Crystal record: NaRhTe2 (P-3m1)

The starting structure is a calculated one from the Alexandria database (agm002293420).

How was it computed?
We optimised the atoms and lattice with plane-wave r2SCAN in VASP, keeping the symmetry. We then ran the hybrid HSE06 (VASP) on the result. For comparison we relaxed it with PBEsol (Quantum ESPRESSO).

Computing times, on virtual CPUs of a shared Intel Xeon server
Method | k-points | One run
r2SCAN (VASP) | 11×11×6 | not given
r2SCAN (GPAW) | 11×11×6 | 3.4 min on 4 CPUs
PBEsol (Quantum ESPRESSO) | 11×11×6 | not given
r2SCAN+rVV10 (VASP) | 11×11×6 | not given
SCAN+rVV10 (VASP) | 11×11×6 | not given
HSE06 (VASP) | 6×6×3 | not given
revM06 (VASP) | 5×5×3 | not given
RPA@r2SCAN (VASP) | n/a | not given
PBEsol+DMFT (w2dynamics) | 12×12×6 | not given
One run is the wall time to compute the 4-atom cell from scratch, at fixed geometry with those k-points, plus any analysis of its bands, orbitals and charges, which differs between methods. Semilocal runs correct the energies, forces and stresses of revM06 (VASP) for a coarse k-mesh, and a single run's time leaves them out. The RPA's time for a cell covers about twenty starts of its program, on the primitive cell and several k-meshes, which count as one run. DMFT's k-points and times are for primitive cells, which can have fewer atoms, and one run covers its bands and all the iterations of its loop.

Spin-orbit coupling is left out of the properties listed below, though the crystal holds Te.

Where are the atoms?
data_NaRhTe2
_symmetry_space_group_name_H-M 'P-3m1'
_symmetry_Int_Tables_number 164
_cell_length_a 4.065
_cell_length_b 4.065
_cell_length_c 7.02
_cell_angle_alpha 90
_cell_angle_beta 90
_cell_angle_gamma 120
loop_
_atom_site_label
_atom_site_fract_x
_atom_site_fract_y
_atom_site_fract_z
Na1 0 0 0
Rh1 0 0 0.5
Te1 0.3333 0.6667 0.3121

What does the calculation predict?
Property | Method and value
Band gap (eV) | r2SCAN gives 0.46, HSE06 gives 0.73, PBEsol gives 0.11
Formation energy (eV/atom) | r2SCAN gives −0.707, PBEsol gives −0.567
Volume per atom (Å³) | r2SCAN gives 25.11, PBEsol gives 24.77
Bulk modulus (GPa) | PBEsol gives 47
Harmonic-mean electron mass (m_e) | r2SCAN gives 0.234
Harmonic-mean hole mass (m_e) | r2SCAN gives 0.60

In r2SCAN the gap is indirect; the valence edge is mainly Te p; the conduction edge is mainly Rh d. revM06 typically makes a semiconductor's gap 1.3 eV too wide. The hybrid revM06 in the program VASP disagrees on the band gap, giving 2.06 eV. Dynamical mean-field theory (PBEsol+DMFT in w2dynamics; U = 4.5 eV and J = 0.67 eV on Rh d; a static U of 2 eV on Te p) describes the paramagnet at 600 K. Such results depend on U and J, and a gap is typically 0.6 eV off. The paramagnet is an insulator, whose states are 17% Rh d just below the gap and 37% just above. It has a gap of about 0.5 eV and no large unscreened d moment.

What is known of its stability?
At 0 K, the machine-learned potential PET-OMat-S finds no imaginary vibration in a supercell of 16 atoms. The RPA's numerical error is about 5 meV per atom in a crystal with a clear gap and 15 in one without, or at times three times that, so it doesn't resolve smaller differences. In RPA@r2SCAN (VASP), at the r2SCAN geometry, this crystal's formation energy from the elements is −0.688 eV/atom.